Computed properties of InAl2NSb2 (Imm2)

InAl2NSb2 was built from InAl2NP2 (Imm2; itself made from AlP by substitution) by replacing P by Sb.

How was it computed?
Our DFT code relaxed the cell in r2SCAN, with our DFT code's soft PAW datasets, plane waves to 500 eV, Gaussian smearing of 0.1 eV. A copy was also relaxed with PBEsol (our DFT code) and the machine-learned potential PET-MAD-S 1.6.

Computing times, on virtual CPUs of a shared AMD EPYC server
Method | k-points | One run
r2SCAN (our DFT code) | 9×9×9 | 1.7 min on 1 CPU
r2SCAN (VASP) | 9×9×9 | not given
PBEsol (our DFT code) | 9×9×9 | 63 s on 1 CPU
MVS (VASP) | 9×9×9 | not given
LAK (VASP) | 9×9×9 | not given
HISS+SOC (our DFT code) | 5×5×5 | 2.3 min on 6 CPUs
HSE06 (our DFT code) | 9×9×9 | 71 s on 8 CPUs
PET-MAD-S 1.6 | n/a | under 1 s on 1 CPU
One run is the wall time to compute the 6-atom cell from scratch, at fixed geometry with those k-points, plus any analysis of its bands, orbitals and charges, which differs between methods.

The density of states is a broadened average over interpolated bands, and can be 20% or more from the value at the Fermi level itself.

Where are the atoms?
The crystal is orthorhombic (Imm2). Its primitive cell in fractional coordinates:
a, b, c = 4.135, 5.604, 6.991 Å; α, β, γ = 66.37°, 107.2°, 90°
N 0.5 0.2828 0
Al 0.3694 0.5869 0.7388
Al 0.6306 0.3257 0.2612
Sb 0.8288 0.9095 0.6576
Sb 0.1712 0.5671 0.3424
In 0 0.0781 0

What does the calculation predict?
Property | Method and value
Formation energy (eV/atom) | r2SCAN gives −0.313, PBEsol gives −0.195, PET-MAD-S 1.6 gives −0.301
Volume per atom (Å³) | r2SCAN gives 23.41, PBEsol gives 23.11, PET-MAD-S 1.6 gives 23.31
Bulk modulus (GPa) | PBEsol gives 68, PET-MAD-S 1.6 gives 66
Density of states at E_F (states/eV per atom) | r2SCAN gives 0.06, PBEsol gives 0.10
Shear modulus (GPa) | PBEsol gives 31, PET-MAD-S 1.6 gives 34
Debye temperature from elasticity (K) | PBEsol gives 290, PET-MAD-S 1.6 gives 302
Highest phonon at Γ (cm⁻¹) | PBEsol gives 728, PET-MAD-S 1.6 gives 723

It has no band gap in r2SCAN. It has none in HSE06 either.

What is known of its stability?
At 0 K, PBEsol finds no imaginary vibration at the zone centre.